Relaxed structures: MnFe4Co

One point defect at a time was put into MnFe4Co: Mn-on-Fe antisite (next to 3 Co, 6 Fe and 3 Mn); Mn-on-Co antisite. The perfect cell has 54 atoms. Its lattice was held, and the atoms relaxed.

MnFe4Co (P3m1), relaxed in r2SCAN:
{"group": "P3m1", "cell": {"a": 2.438, "c": 11.606}, "sites": [["Co", "1b", "1/3", "2/3", 0.4176], ["Fe", "1b", "1/3", "2/3", 0.7489], ["Fe", "1c", "2/3", "1/3", 0.248], ["Fe", "1c", "2/3", "1/3", 0.5861], ["Fe", "1c", "2/3", "1/3", 0.915], ["Mn", "1b", "1/3", "2/3", 0.0843]]}

MnFe4Co (P3m1), relaxed in r2SCAN+rVV10:
{"group": "P3m1", "cell": {"a": 2.431, "c": 11.578}, "sites": [["Co", "1c", "2/3", "1/3", 0.4176], ["Fe", "1a", 0, 0, 0.2482], ["Fe", "1a", 0, 0, 0.586], ["Fe", "1a", 0, 0, 0.9151], ["Fe", "1c", "2/3", "1/3", 0.7489], ["Mn", "1c", "2/3", "1/3", 0.0842]]}

A neutral Mn-on-Fe antisite (next to 3 Co, 6 Fe and 3 Mn) in MnFe4Co (P3m1), 54-atom cell, relaxed in r2SCAN:
{"group": "R3m", "cell": {"a": 7.314, "c": 34.818}, "sites": [["Co", "9b", 0.222, 0.444, 0.4164], ["Co", "9b", 0.222, 0.111, 0.4163], ["Co", "9b", 0.2222, 0.4444, 0.7497], ["Fe", "3a", 0, 0, 0.0267], ["Fe", "3a", 0, 0, 0.1395], ["Fe", "3a", 0, 0, 0.2504], ["Fe", "3a", 0, 0, 0.3601], ["Fe", "3a", 0, 0, 0.4729], ["Fe", "3a", 0, 0, 0.5838], ["Fe", "3a", 0, 0, 0.6936], ["Fe", "3a", 0, 0, 0.917], ["Fe", "9b", 0.2221, 0.111, 0.3058], ["Fe", "9b", 0.2221, 0.1111, 0.6393], ["Fe", "9b", 0.2222, 0.4444, 0.6392], ["Fe", "18c", 0, 0.3332, 0.0268], ["Fe", "18c", 0.0001, 0.3331, 0.2507], ["Fe", "18c", 0.0002, 0.3331, 0.1395], ["Mn", "3a", 0, 0, 0.8062], ["Mn", "9b", 0.2219, 0.4437, 0.8607], ["Mn", "9b", 0.2221, 0.4443, 0.5276], ["Mn", "9b", 0.2222, 0.4444, 0.1941]]}

A neutral Mn-on-Fe antisite (next to 3 Co, 6 Fe and 3 Mn) in MnFe4Co (P3m1), 54-atom cell, relaxed in PBEsol:
{"group": "R3m", "cell": {"a": 7.3, "c": 34.753}, "sites": [["Co", "9b", 0.222, 0.444, 0.4164], ["Co", "9b", 0.2221, 0.111, 0.4164], ["Co", "9b", 0.2222, 0.4444, 0.7497], ["Fe", "3a", 0, 0, 0.0268], ["Fe", "3a", 0, 0, 0.1394], ["Fe", "3a", 0, 0, 0.2504], ["Fe", "3a", 0, 0, 0.3602], ["Fe", "3a", 0, 0, 0.4728], ["Fe", "3a", 0, 0, 0.5837], ["Fe", "3a", 0, 0, 0.6937], ["Fe", "3a", 0, 0, 0.917], ["Fe", "9b", 0.2221, 0.1111, 0.3058], ["Fe", "9b", 0.2221, 0.1111, 0.6392], ["Fe", "9b", 0.2222, 0.4444, 0.6391], ["Fe", "18c", 0, 0.3331, 0.1394], ["Fe", "18c", 0, 0.3332, 0.0269], ["Fe", "18c", 0.0001, 0.3332, 0.2506], ["Mn", "3a", 0, 0, 0.8059], ["Mn", "9b", 0.2219, 0.4438, 0.8607], ["Mn", "9b", 0.2222, 0.4444, 0.5277], ["Mn", "9b", 0.2222, 0.4444, 0.1942]]}

A neutral Mn-on-Fe antisite (next to 3 Co, 6 Fe and 3 Mn) in MnFe4Co (P3m1), 54-atom cell, relaxed in r2SCAN+rVV10:
{"group": "R3m", "cell": {"a": 7.294, "c": 34.735}, "sites": [["Co", "9b", 0.222, 0.444, 0.4164], ["Co", "9b", 0.2221, 0.111, 0.4163], ["Co", "9b", 0.2222, 0.4444, 0.7497], ["Fe", "3a", 0, 0, 0.0267], ["Fe", "3a", 0, 0, 0.1394], ["Fe", "3a", 0, 0, 0.2504], ["Fe", "3a", 0, 0, 0.3601], ["Fe", "3a", 0, 0, 0.4728], ["Fe", "3a", 0, 0, 0.5838], ["Fe", "3a", 0, 0, 0.6937], ["Fe", "3a", 0, 0, 0.917], ["Fe", "9b", 0.2221, 0.111, 0.3058], ["Fe", "9b", 0.2221, 0.1111, 0.6393], ["Fe", "9b", 0.2222, 0.4444, 0.6392], ["Fe", "18c", 0, 0.3332, 0.0269], ["Fe", "18c", 0.0001, 0.3331, 0.2507], ["Fe", "18c", 0.0002, 0.3331, 0.1394], ["Mn", "3a", 0, 0, 0.8061], ["Mn", "9b", 0.2219, 0.4437, 0.8607], ["Mn", "9b", 0.2221, 0.4443, 0.5277], ["Mn", "9b", 0.2222, 0.4444, 0.1941]]}

A neutral Mn-on-Co antisite in MnFe4Co (P3m1), 54-atom cell, relaxed in r2SCAN:
{"group": "R3m", "cell": {"a": 7.314, "c": 34.818}, "sites": [["Co", "3a", 0, 0, 0.3052], ["Co", "3a", 0, 0, 0.6386], ["Co", "18c", 0.0018, 0.3346, 0.6386], ["Fe", "3a", 0, 0, 0.1946], ["Fe", "3a", 0, 0, 0.5281], ["Fe", "3a", 0, 0, 0.8616], ["Fe", "9b", 0.1107, 0.5554, 0.3618], ["Fe", "9b", 0.1107, 0.5554, 0.6949], ["Fe", "9b", 0.1109, 0.5555, 0.5827], ["Fe", "9b", 0.111, 0.5555, 0.0283], ["Fe", "9b", 0.111, 0.222, 0.8061], ["Fe", "9b", 0.1111, 0.2221, 0.4727], ["Fe", "9b", 0.1111, 0.2221, 0.5825], ["Fe", "9b", 0.1111, 0.2221, 0.1393], ["Fe", "9b", 0.1111, 0.2222, 0.2492], ["Fe", "18c", 0.0002, 0.3331, 0.5281], ["Mn", "3a", 0, 0, 0.0827], ["Mn", "3a", 0, 0, 0.4163], ["Mn", "3a", 0, 0, 0.7497], ["Mn", "3a", 0, 0, 0.9717], ["Mn", "18c", 0.0001, 0.333, 0.7498]]}

A neutral Mn-on-Co antisite in MnFe4Co (P3m1), 54-atom cell, relaxed in PBEsol:
{"group": "R3m", "cell": {"a": 7.3, "c": 34.753}, "sites": [["Co", "3a", 0, 0, 0.3053], ["Co", "3a", 0, 0, 0.6386], ["Co", "18c", 0.0018, 0.3347, 0.6386], ["Fe", "3a", 0, 0, 0.1946], ["Fe", "3a", 0, 0, 0.5281], ["Fe", "3a", 0, 0, 0.8616], ["Fe", "9b", 0.1108, 0.5554, 0.6948], ["Fe", "9b", 0.1108, 0.5554, 0.3617], ["Fe", "9b", 0.111, 0.5555, 0.5827], ["Fe", "9b", 0.111, 0.5555, 0.0283], ["Fe", "9b", 0.111, 0.222, 0.806], ["Fe", "9b", 0.1111, 0.2221, 0.5825], ["Fe", "9b", 0.1111, 0.2222, 0.4726], ["Fe", "9b", 0.1111, 0.2222, 0.1393], ["Fe", "9b", 0.1111, 0.2222, 0.2492], ["Fe", "18c", 0.0002, 0.3337, 0.1948], ["Mn", "3a", 0, 0, 0.0828], ["Mn", "3a", 0, 0, 0.4164], ["Mn", "3a", 0, 0, 0.7498], ["Mn", "3a", 0, 0, 0.9719], ["Mn", "18c", 0.0002, 0.333, 0.7499]]}

A neutral Mn-on-Co antisite in MnFe4Co (P3m1), 54-atom cell, relaxed in r2SCAN+rVV10:
{"group": "R3m", "cell": {"a": 7.294, "c": 34.735}, "sites": [["Co", "3a", 0, 0, 0.3052], ["Co", "3a", 0, 0, 0.6386], ["Co", "18c", 0.0017, 0.3345, 0.6386], ["Fe", "3a", 0, 0, 0.1946], ["Fe", "3a", 0, 0, 0.5281], ["Fe", "3a", 0, 0, 0.8616], ["Fe", "9b", 0.1107, 0.5554, 0.6948], ["Fe", "9b", 0.1107, 0.5554, 0.3617], ["Fe", "9b", 0.1109, 0.5554, 0.5827], ["Fe", "9b", 0.111, 0.5555, 0.0283], ["Fe", "9b", 0.111, 0.222, 0.8061], ["Fe", "9b", 0.1111, 0.2221, 0.1393], ["Fe", "9b", 0.1111, 0.2221, 0.4727], ["Fe", "9b", 0.1111, 0.2222, 0.2492], ["Fe", "9b", 0.1111, 0.2222, 0.5825], ["Fe", "18c", 0.0002, 0.3331, 0.5281], ["Mn", "3a", 0, 0, 0.0827], ["Mn", "3a", 0, 0, 0.4164], ["Mn", "3a", 0, 0, 0.7497], ["Mn", "3a", 0, 0, 0.9717], ["Mn", "18c", 0.0001, 0.333, 0.7498]]}
